Relaxed structures: Ti3Cu4

In Ti3Cu4, every Ti atom was replaced by Al, Nb or Ta. Each began in the structure of Ti3Cu4, and the atoms and the lattice relaxed within its symmetry.

Ti3Cu4 (I4/mmm), spin-polarized, relaxed in LDA (VASP):
{"group": "I4/mmm", "cell": {"a": 3.066, "c": 19.394}, "sites": [["Cu", "4e", 0, 0, 0.1345], ["Cu", "4e", 0, 0, 0.4296], ["Ti", "2a", 0, 0, 0], ["Ti", "4e", 0, 0, 0.2928]]}

Ti3Cu4 (I4/mmm), spin-polarized, relaxed in MS-B86bl (VASP):
{"group": "I4/mmm", "cell": {"a": 3.116, "c": 19.844}, "sites": [["Cu", "4e", 0, 0, 0.1341], ["Cu", "4e", 0, 0, 0.4291], ["Ti", "2a", 0, 0, 0], ["Ti", "4e", 0, 0, 0.293]]}

Al3Cu4 (I4/mmm), unstable to distortion according to a learned potential, relaxed in PBEsol (Quantum ESPRESSO):
{"group": "I4/mmm", "cell": {"a": 3.113, "c": 18.403}, "sites": [["Al", "2a", 0, 0, 0], ["Al", "4e", 0, 0, 0.2933], ["Cu", "4e", 0, 0, 0.1427], ["Cu", "4e", 0, 0, 0.4295]]}

Al3Cu4 (I4/mmm), unstable to distortion according to a learned potential, relaxed in LDA (VASP):
{"group": "I4/mmm", "cell": {"a": 3.086, "c": 18.274}, "sites": [["Al", "2a", 0, 0, 0], ["Al", "4e", 0, 0, 0.2938], ["Cu", "4e", 0, 0, 0.1423], ["Cu", "4e", 0, 0, 0.4296]]}

Al3Cu4 (I4/mmm), unstable to distortion according to a learned potential, relaxed in MS-B86bl (VASP):
{"group": "I4/mmm", "cell": {"a": 3.124, "c": 18.576}, "sites": [["Al", "2a", 0, 0, 0], ["Al", "4e", 0, 0, 0.2939], ["Cu", "4e", 0, 0, 0.1425], ["Cu", "4e", 0, 0, 0.4295]]}

Nb3Cu4 (I4/mmm), unstable to distortion according to a learned potential, relaxed in PBEsol (Quantum ESPRESSO):
{"group": "I4/mmm", "cell": {"a": 3.198, "c": 19.533}, "sites": [["Cu", "4e", 0, 0, 0.1347], ["Cu", "4e", 0, 0, 0.426], ["Nb", "2a", 0, 0, 0], ["Nb", "4e", 0, 0, 0.2892]]}

Nb3Cu4 (I4/mmm), unstable to distortion according to a learned potential, relaxed in LDA (VASP):
{"group": "I4/mmm", "cell": {"a": 3.179, "c": 19.383}, "sites": [["Cu", "4e", 0, 0, 0.1346], ["Cu", "4e", 0, 0, 0.4258], ["Nb", "2a", 0, 0, 0], ["Nb", "4e", 0, 0, 0.2892]]}

Nb3Cu4 (I4/mmm), unstable to distortion according to a learned potential, relaxed in MS-B86bl (VASP):
{"group": "I4/mmm", "cell": {"a": 3.215, "c": 19.687}, "sites": [["Cu", "4e", 0, 0, 0.1347], ["Cu", "4e", 0, 0, 0.4259], ["Nb", "2a", 0, 0, 0], ["Nb", "4e", 0, 0, 0.2891]]}

Ta3Cu4 (I4/mmm), relaxed in PBEsol (Quantum ESPRESSO):
{"group": "I4/mmm", "cell": {"a": 2.769, "c": 25.725}, "sites": [["Cu", "4e", 0, 0, 0.1319], ["Cu", "4e", 0, 0, 0.4271], ["Ta", "2a", 0, 0, 0], ["Ta", "4e", 0, 0, 0.2942]]}

Ta3Cu4 (I4/mmm), relaxed in LDA (VASP):
{"group": "I4/mmm", "cell": {"a": 2.749, "c": 25.55}, "sites": [["Cu", "4e", 0, 0, 0.1315], ["Cu", "4e", 0, 0, 0.4268], ["Ta", "2a", 0, 0, 0], ["Ta", "4e", 0, 0, 0.2944]]}

Ta3Cu4 (I4/mmm), relaxed in MS-B86bl (VASP):
{"group": "I4/mmm", "cell": {"a": 2.78, "c": 25.833}, "sites": [["Cu", "4e", 0, 0, 0.1321], ["Cu", "4e", 0, 0, 0.4269], ["Ta", "2a", 0, 0, 0], ["Ta", "4e", 0, 0, 0.294]]}

Al3Cu4 (I4/mmm), held on the lattice of Ti3Cu4, relaxed in r2SCAN (VASP):
{"group": "I4/mmm", "cell": {"a": 3.116, "c": 19.824}, "sites": [["Al", "2a", 0, 0, 0], ["Al", "4e", 0, 0, 0.2951], ["Cu", "4e", 0, 0, 0.1404], ["Cu", "4e", 0, 0, 0.43]]}

Al3Cu4 (I4/mmm), held on the lattice of Ti3Cu4, relaxed in PBEsol (Quantum ESPRESSO):
{"group": "I4/mmm", "cell": {"a": 3.095, "c": 19.59}, "sites": [["Al", "2a", 0, 0, 0], ["Al", "4e", 0, 0, 0.2954], ["Cu", "4e", 0, 0, 0.1402], ["Cu", "4e", 0, 0, 0.4302]]}

Al3Cu4 (I4/mmm), held on the lattice of Ti3Cu4, relaxed in LDA (VASP):
{"group": "I4/mmm", "cell": {"a": 3.066, "c": 19.393}, "sites": [["Al", "2a", 0, 0, 0], ["Al", "4e", 0, 0, 0.2961], ["Cu", "4e", 0, 0, 0.1394], ["Cu", "4e", 0, 0, 0.4303]]}

Al3Cu4 (I4/mmm), held on the lattice of Ti3Cu4, relaxed in MS-B86bl (VASP):
{"group": "I4/mmm", "cell": {"a": 3.116, "c": 19.843}, "sites": [["Al", "2a", 0, 0, 0], ["Al", "4e", 0, 0, 0.2963], ["Cu", "4e", 0, 0, 0.1393], ["Cu", "4e", 0, 0, 0.4305]]}
